Relaxed structures: ZnGeP2

In ZnGeP2, a fraction x of the Ge atoms was replaced by Si. Every composition used one cell of 12 atoms with 3 of these sites, and the atoms and the lattice relaxed.

ZnGeP2 (C222), relaxed in HSE06 (our DFT code):
{"group": "C222", "cell": {"a": 5.39, "b": 5.391, "c": 5.525}, "sites": [["Ge", "2c", 0, 0.5, 0.5], ["P", "4k", 0.25, 0.25, 0.75], ["Zn", "2a", 0, 0, 0]]}

ZnGeP2 (started in C222), relaxed in PBEsol (our DFT code):
{"group": "C2", "cell": {"a": 5.373, "b": 5.372, "c": 5.45, "beta": 90.01}, "sites": [["Ge", "2b", 0, 0.5, 0.5], ["P", "4c", 0.25, 0.25, 0.2447], ["Zn", "2a", 0, 0.9999, 0]]}

ZnGeP2 (C222), relaxed in r2SCAN (our DFT code):
{"group": "C222", "cell": {"a": 5.381, "b": 5.383, "c": 5.484}, "sites": [["Ge", "2c", 0, 0.5, 0.5], ["P", "4k", 0.25, 0.25, 0.753], ["Zn", "2a", 0, 0, 0]]}

ZnGeP2 (C222), relaxed in vdW-DF3-opt2 (Quantum ESPRESSO):
{"group": "C222", "cell": {"a": 5.396, "b": 5.397, "c": 5.473}, "sites": [["Ge", "2c", 0, 0.5, 0.5], ["P", "4k", 0.25, 0.25, 0.7553], ["Zn", "2a", 0, 0, 0]]}

ZnGeP2 (C222), relaxed in vdW-DF-cx (VASP):
{"group": "C222", "cell": {"a": 5.386, "b": 5.388, "c": 5.475}, "sites": [["Ge", "2c", 0, 0.5, 0.5], ["P", "4k", 0.25, 0.25, 0.7544], ["Zn", "2a", 0, 0, 0]]}

ZnGeP2 (C222), relaxed in r2SCAN+SOC (our DFT code):
{"group": "C222", "cell": {"a": 5.381, "b": 5.382, "c": 5.484}, "sites": [["Ge", "2c", 0, 0.5, 0.5], ["P", "4k", 0.25, 0.25, 0.753], ["Zn", "2a", 0, 0, 0]]}

ZnGeP2 (started in C222), relaxed in B3LYP (our DFT code):
{"group": "C2", "cell": {"a": 5.472, "b": 5.475, "c": 5.587, "beta": 90.02}, "sites": [["Ge", "2b", 0, 0.5, 0.5], ["P", "4c", 0.25, 0.25, 0.2494], ["Zn", "2a", 0, 0, 0]]}

ZnGeP2 (C222), relaxed in LDA (CP2K):
{"group": "C222", "cell": {"a": 5.323, "b": 5.324, "c": 5.41}, "sites": [["Ge", "2c", 0, 0.5, 0.5], ["P", "4k", 0.25, 0.25, 0.7545], ["Zn", "2a", 0, 0, 0]]}

Zn3SiGe2P6 (C2), relaxed in vdW-DF3-opt2 (Quantum ESPRESSO):
{"group": "C2", "cell": {"a": 12.171, "b": 5.356, "c": 7.653, "beta": 109.46}, "sites": [["Ge", "4c", 0.1658, 0.8333, 0.331], ["P", "4c", 0.0024, 0.577, 0.7545], ["P", "4c", 0.1643, 0.0908, 0.0789], ["P", "4c", 0.1648, 0.0821, 0.5853], ["Si", "2a", 0, 0.3335, 0], ["Zn", "2b", 0, 0.3341, 0.5], ["Zn", "4c", 0.1668, 0.8329, 0.835]]}

Zn3SiGe2P6 (C2), relaxed in vdW-DF-cx (VASP):
{"group": "C2", "cell": {"a": 12.169, "b": 5.344, "c": 7.646, "beta": 109.6}, "sites": [["Ge", "4c", 0.1657, 0.8333, 0.3307], ["P", "4c", 0.0022, 0.5765, 0.7554], ["P", "4c", 0.1637, 0.0914, 0.0788], ["P", "4c", 0.1651, 0.082, 0.585], ["Si", "2a", 0, 0.3335, 0], ["Zn", "2b", 0, 0.3344, 0.5], ["Zn", "4c", 0.1668, 0.8328, 0.8351]]}

Zn3SiGe2P6 (C2), relaxed in r2SCAN+SOC (our DFT code):
{"group": "C2", "cell": {"a": 12.182, "b": 5.34, "c": 7.649, "beta": 109.71}, "sites": [["Ge", "4c", 0.1656, 0.8333, 0.3308], ["P", "4c", 0.0018, 0.5765, 0.7557], ["P", "4c", 0.1633, 0.0913, 0.0794], ["P", "4c", 0.1656, 0.0821, 0.5845], ["Si", "2a", 0, 0.3335, 0], ["Zn", "2b", 0, 0.3339, 0.5], ["Zn", "4c", 0.1668, 0.833, 0.8351]]}

Zn3SiGe2P6 (C2), relaxed in B3LYP (our DFT code):
{"group": "C2", "cell": {"a": 12.399, "b": 5.427, "c": 7.777, "beta": 109.82}, "sites": [["Ge", "4c", 0.1654, 0.8332, 0.3305], ["P", "4c", 0.0011, 0.5758, 0.7571], ["P", "4c", 0.1621, 0.0922, 0.0799], ["P", "4c", 0.1664, 0.082, 0.5838], ["Si", "2a", 0, 0.3335, 0], ["Zn", "2b", 0, 0.3337, 0.5], ["Zn", "4c", 0.1668, 0.8332, 0.8353]]}

Zn3SiGe2P6 (C2), relaxed in LDA (CP2K):
{"group": "C2", "cell": {"a": 12.026, "b": 5.286, "c": 7.559, "beta": 109.54}, "sites": [["Ge", "4c", 0.1657, 0.8333, 0.331], ["P", "4c", 0.0022, 0.5771, 0.7548], ["P", "4c", 0.1641, 0.0908, 0.0792], ["P", "4c", 0.1651, 0.0821, 0.5851], ["Si", "2a", 0, 0.3335, 0], ["Zn", "2b", 0, 0.3341, 0.5], ["Zn", "4c", 0.1668, 0.833, 0.8351]]}

Zn3Si2GeP6 (C2), relaxed in vdW-DF3-opt2 (Quantum ESPRESSO):
{"group": "C2", "cell": {"a": 12.138, "b": 5.317, "c": 7.619, "beta": 109.75}, "sites": [["Ge", "2b", 0, 0.6666, 0.5], ["P", "4c", 0.0024, 0.9231, 0.7547], ["P", "4c", 0.1683, 0.4178, 0.0814], ["P", "4c", 0.1692, 0.4091, 0.5876], ["Si", "4c", 0.1677, 0.1668, 0.8357], ["Zn", "2a", 0, 0.666, 0], ["Zn", "4c", 0.1665, 0.167, 0.3317]]}

Zn3Si2GeP6 (C2), relaxed in r2SCAN+SOC (our DFT code):
{"group": "C2", "cell": {"a": 12.146, "b": 5.299, "c": 7.613, "beta": 110.01}, "sites": [["Ge", "2b", 0, 0.6666, 0.5], ["P", "4c", 0.0034, 0.9236, 0.7542], ["P", "4c", 0.1685, 0.4086, 0.5888], ["P", "4c", 0.1692, 0.4178, 0.0805], ["Si", "4c", 0.1678, 0.1668, 0.8358], ["Zn", "2a", 0, 0.6662, 0], ["Zn", "4c", 0.1665, 0.1669, 0.3316]]}

Zn3Si2GeP6 (C2), relaxed in B3LYP (our DFT code):
{"group": "C2", "cell": {"a": 12.356, "b": 5.379, "c": 7.734, "beta": 110.17}, "sites": [["Ge", "2b", 0, 0.6665, 0.5], ["P", "4c", 0.0046, 0.9244, 0.7538], ["P", "4c", 0.1679, 0.4077, 0.5902], ["P", "4c", 0.1703, 0.4178, 0.0794], ["Si", "4c", 0.168, 0.1667, 0.8361], ["Zn", "2a", 0, 0.6664, 0], ["Zn", "4c", 0.1665, 0.1668, 0.3314]]}

Zn3Si2GeP6 (C2), relaxed in LDA (CP2K):
{"group": "C2", "cell": {"a": 11.992, "b": 5.25, "c": 7.526, "beta": 109.8}, "sites": [["Ge", "2b", 0, 0.6666, 0.5], ["P", "4c", 0.0026, 0.923, 0.7544], ["P", "4c", 0.1685, 0.4178, 0.0811], ["P", "4c", 0.1689, 0.4091, 0.5878], ["Si", "4c", 0.1677, 0.1668, 0.8356], ["Zn", "2a", 0, 0.6661, 0], ["Zn", "4c", 0.1665, 0.167, 0.3315]]}

ZnSiP2 (P-4m2), relaxed in HSE06 (our DFT code):
{"group": "P-4m2", "cell": {"a": 3.722, "c": 5.495}, "sites": [["P", "2g", 0, 0.5, 0.2604], ["Si", "1c", 0.5, 0.5, 0.5], ["Zn", "1a", 0, 0, 0]]}

ZnSiP2 (started in P-4m2), relaxed in vdW-DF3-opt2 (Quantum ESPRESSO):
{"group": "C222", "cell": {"a": 5.279, "b": 5.28, "c": 5.445}, "sites": [["P", "4k", 0.25, 0.25, 0.2549], ["Si", "2d", 0, 0, 0.5], ["Zn", "2b", 0, 0.5, 0]]}

ZnSiP2 (P-4m2), relaxed in r2SCAN+SOC (our DFT code):
{"group": "P-4m2", "cell": {"a": 3.72, "c": 5.454}, "sites": [["P", "2g", 0, 0.5, 0.2577], ["Si", "1c", 0.5, 0.5, 0.5], ["Zn", "1a", 0, 0, 0]]}

ZnSiP2 (started in P-4m2), relaxed in B3LYP (our DFT code):
{"group": "C2", "cell": {"a": 5.329, "b": 5.331, "c": 5.55, "beta": 90.02}, "sites": [["P", "4c", 0.25, 0.75, 0.7393], ["Si", "2b", 0, 0.5, 0.5], ["Zn", "2a", 0, 0, 0]]}

ZnSiP2 (started in P-4m2), relaxed in LDA (CP2K):
{"group": "C222", "cell": {"a": 5.214, "b": 5.215, "c": 5.38}, "sites": [["P", "4k", 0.25, 0.25, 0.2556], ["Si", "2d", 0, 0, 0.5], ["Zn", "2b", 0, 0.5, 0]]}
